Relaxed structures: Ti2AgCu

Films of Ti2AgCu with (110) faces were cut to different thicknesses. Each has the bulk's composition, and bare surfaces. The in-plane lattice was held at the bulk's, and all atoms relaxed.

The (110) surface of Ti2AgCu (P4mm), 4.5 Å film, relaxed in PBEsol:
8
Lattice="6.0879 0 0 0 4.4564 0 0 0 15.2284" pbc="T T F"
Ag 5.417 0 6.37
Cu 0.761 2.228 6.517
Ti 2.114 0 6.672
Ti 3.884 2.228 6.665
Ti 3.884 0 8.564
Ti 2.114 2.228 8.556
Cu 0.761 0 8.711
Ag 5.417 2.228 8.858

The (110) surface of Ti2AgCu (P4mm), 6.7 Å film, relaxed in PBEsol:
12
Lattice="6.0879 0 0 0 4.4564 0 0 0 17.4567" pbc="T T F"
Ag 5.384 0 6.463
Cu 0.839 2.228 6.524
Ti 3.824 2.228 6.572
Ti 2.119 0 6.654
Cu 0.742 0 8.728
Ti 3.843 0 8.728
Ti 2.18 2.228 8.728
Ag 5.432 2.228 8.728
Ti 2.119 0 10.803
Cu 0.839 2.228 10.932
Ti 3.824 2.228 10.885
Ag 5.384 0 10.994

The (110) surface of Ti2AgCu (P4mm), 8.9 Å film, relaxed in PBEsol:
16
Lattice="6.0879 0 0 0 4.4564 0 0 0 19.6851" pbc="T T F"
Ag 5.384 0 6.483
Cu 0.835 2.228 6.536
Ti 2.107 0 6.645
Ti 3.839 2.228 6.586
Cu 0.786 0 8.746
Ti 3.806 0 8.706
Ti 2.176 2.228 8.707
Ag 5.419 2.228 8.74
Ag 5.419 0 10.945
Cu 0.786 2.228 10.939
Ti 2.176 0 10.978
Ti 3.806 2.228 10.98
Ti 2.107 2.228 13.04
Cu 0.835 0 13.149
Ti 3.839 0 13.099
Ag 5.384 2.228 13.202
